Relaxed structures: InGaN2

In InGaN2, every Ga atom was replaced by B or Sc. Each began in the structure of InGaN2, and the atoms and the lattice relaxed within its symmetry.

InBN2 (P-4m2), relaxed in LDA (Quantum ESPRESSO):
{"group": "P-4m2", "cell": {"a": 2.892, "c": 4.614}, "sites": [["B", "1a", 0, 0, 0], ["In", "1c", 0.5, 0.5, 0.5], ["N", "2g", 0, 0.5, 0.1725]]}

InScN2 (P-4m2), relaxed in LDA (Quantum ESPRESSO):
{"group": "P-4m2", "cell": {"a": 3.465, "c": 4.787}, "sites": [["In", "1c", 0.5, 0.5, 0.5], ["N", "2g", 0, 0.5, 0.2373], ["Sc", "1a", 0, 0, 0]]}

InScN2 (P-4m2), held on the lattice of InGaN2, relaxed in LDA (Quantum ESPRESSO):
{"group": "P-4m2", "cell": {"a": 3.304, "c": 4.737}, "sites": [["In", "1c", 0.5, 0.5, 0.5], ["N", "2g", 0, 0.5, 0.2385], ["Sc", "1a", 0, 0, 0]]}
